Ag2HfAs2 (P-3m1)

This crystal was derived from Cu2HfAs2 (P-3m1) by replacing Cu by Ag.

How was it computed?
The geometry is from r2SCAN (VASP, 500 eV cutoff) under symmetry constraints. Values from PBEsol (VASP), the machine-learned potential PET-OMat-S and r2SCAN-L (VASP) follow a separate relaxation.

Computing times, on virtual CPUs of a shared Intel Xeon server
Method | k-points | One run
r2SCAN (VASP) | 12×12×7 | not given
r2SCAN (GPAW) | 12×12×7 | 2.1 min on 8 CPUs
PBEsol (VASP) | 12×12×7 | not given
r2SCAN-L (VASP) | 12×12×7 | not given
LAK (VASP) | 12×12×7 | not given
HSE06 (VASP) | 10×10×6 | not given
PET-OMat-S | n/a | under 1 s on 1 CPU
One run is the wall time to compute the 5-atom cell from scratch, at fixed geometry with those k-points, plus any analysis of its bands, orbitals and charges, which differs between methods. HSE06 (VASP) takes its exact exchange from every second k-point along each axis.

r2SCAN-L is an orbital-free form of r2SCAN, which takes the density's Laplacian in place of the kinetic energy density. The density of states is a broadened average over interpolated bands, and can be 20% or more from the value at the Fermi level itself.

Where are the atoms?
data_Ag2HfAs2
_symmetry_space_group_name_H-M 'P-3m1'
_symmetry_Int_Tables_number 164
_cell_length_a 4.085
_cell_length_b 4.085
_cell_length_c 6.935
_cell_angle_alpha 90
_cell_angle_beta 90
_cell_angle_gamma 120
loop_
_atom_site_label
_atom_site_fract_x
_atom_site_fract_y
_atom_site_fract_z
Ag1 0.3333 0.6667 0.3852
As1 0.6667 0.3333 0.2063
Hf1 0 0 0

What is known of its stability?
At 0 K, PET-OMat-S finds no imaginary vibration in a supercell of 40 atoms.

What does the calculation predict?
Property | Method and value
Formation energy (eV/atom) | r2SCAN gives −0.370, PBEsol gives −0.284, PET-OMat-S gives −0.280, r2SCAN-L gives −0.317
Volume per atom (Å³) | r2SCAN gives 20.05, PBEsol gives 19.36, PET-OMat-S gives 20.30, r2SCAN-L gives 20.37
Bulk modulus (GPa) | PET-OMat-S gives 91
Density of states at E_F (states/eV per atom) | r2SCAN gives 0.08, PBEsol gives 0.15, r2SCAN-L gives 0.09

It has no band gap in r2SCAN.